Relaxed structures: NiMo2Si2

A uniaxial stress strained NiMo2Si2 along [001]. Positive strain is tensile. Indices refer to the conventional cell of the ordered crystal (C2/m). The atoms and the rest of the lattice relaxed, so that the only stress is the imposed one.

NiMo2Si2 (C2/m), relaxed in PBEsol (GPAW):
{"group": "C2/m", "cell": {"a": 9.47, "b": 3.598, "c": 8.763, "beta": 118.29}, "sites": [["Mo", "4i", 0.0179, 0, 0.1807], ["Mo", "4i", 0.1855, 0, 0.5931], ["Ni", "4i", 0.2128, 0.5, 0.8532], ["Si", "4i", 0.0264, 0.5, 0.3828], ["Si", "4i", 0.1431, 0.5, 0.0691]]}

NiMo2Si2 (C2/m), -1% uniaxial strain along [001], relaxed in r2SCAN (VASP):
{"group": "C2/m", "cell": {"a": 9.619, "b": 3.552, "c": 8.8, "beta": 118.64}, "sites": [["Mo", "4i", 0.0206, 0, 0.1821], ["Mo", "4i", 0.1867, 0, 0.5922], ["Ni", "4i", 0.2136, 0.5, 0.8577], ["Si", "4i", 0.0217, 0.5, 0.3816], ["Si", "4i", 0.1411, 0.5, 0.0685]]}

NiMo2Si2 (C2/m), -1% uniaxial strain along [001], relaxed in PBEsol (GPAW):
{"group": "C2/m", "cell": {"a": 9.38, "b": 3.65, "c": 8.678, "beta": 117.9}, "sites": [["Mo", "4i", 0.0155, 0, 0.18], ["Mo", "4i", 0.1843, 0, 0.5926], ["Ni", "4i", 0.2137, 0.5, 0.8521], ["Si", "4i", 0.0279, 0.5, 0.3825], ["Si", "4i", 0.1442, 0.5, 0.0704]]}

NiMo2Si2 (C2/m), +1% uniaxial strain along [001], relaxed in r2SCAN (VASP):
{"group": "C2/m", "cell": {"a": 9.752, "b": 3.488, "c": 8.978, "beta": 119.56}, "sites": [["Mo", "4i", 0.0248, 0, 0.1836], ["Mo", "4i", 0.1885, 0, 0.5922], ["Ni", "4i", 0.212, 0.5, 0.8593], ["Si", "4i", 0.0196, 0.5, 0.3816], ["Si", "4i", 0.1394, 0.5, 0.0663]]}

NiMo2Si2 (C2/m), +1% uniaxial strain along [001], relaxed in PBEsol (GPAW):
{"group": "C2/m", "cell": {"a": 9.556, "b": 3.554, "c": 8.853, "beta": 118.78}, "sites": [["Mo", "4i", 0.0206, 0, 0.1816], ["Mo", "4i", 0.1868, 0, 0.5933], ["Ni", "4i", 0.2118, 0.5, 0.8544], ["Si", "4i", 0.0249, 0.5, 0.383], ["Si", "4i", 0.142, 0.5, 0.0679]]}

NiMo2Si2 (C2/m), +2% uniaxial strain along [001], relaxed in r2SCAN (VASP):
{"group": "C2/m", "cell": {"a": 9.813, "b": 3.459, "c": 9.066, "beta": 119.98}, "sites": [["Mo", "4i", 0.0268, 0, 0.1844], ["Mo", "4i", 0.1892, 0, 0.5919], ["Ni", "4i", 0.2111, 0.5, 0.8599], ["Si", "4i", 0.0186, 0.5, 0.3816], ["Si", "4i", 0.1386, 0.5, 0.0653]]}

NiMo2Si2 (C2/m), +2% uniaxial strain along [001], relaxed in PBEsol (GPAW):
{"group": "C2/m", "cell": {"a": 9.63, "b": 3.517, "c": 8.939, "beta": 119.22}, "sites": [["Mo", "4i", 0.0231, 0, 0.1826], ["Mo", "4i", 0.1879, 0, 0.5933], ["Ni", "4i", 0.2109, 0.5, 0.8553], ["Si", "4i", 0.0237, 0.5, 0.383], ["Si", "4i", 0.1411, 0.5, 0.0668]]}

NiMo2Si2 (C2/m), +2% uniaxial strain along [001], other dimensions held, relaxed in r2SCAN (VASP):
{"group": "C2/m", "cell": {"a": 9.73, "b": 3.52, "c": 9.067, "beta": 119.59}, "sites": [["Mo", "4i", 0.0241, 0, 0.1831], ["Mo", "4i", 0.1881, 0, 0.592], ["Ni", "4i", 0.2117, 0.5, 0.8587], ["Si", "4i", 0.0203, 0.5, 0.382], ["Si", "4i", 0.1404, 0.5, 0.0669]]}

NiMo2Si2 (C2/m), +2% uniaxial strain along [001], other dimensions held, relaxed in PBEsol (GPAW):
{"group": "C2/m", "cell": {"a": 9.516, "b": 3.597, "c": 8.94, "beta": 118.78}, "sites": [["Mo", "4i", 0.0193, 0, 0.1808], ["Mo", "4i", 0.1863, 0, 0.5934], ["Ni", "4i", 0.2117, 0.5, 0.8534], ["Si", "4i", 0.026, 0.5, 0.3834], ["Si", "4i", 0.1434, 0.5, 0.0685]]}
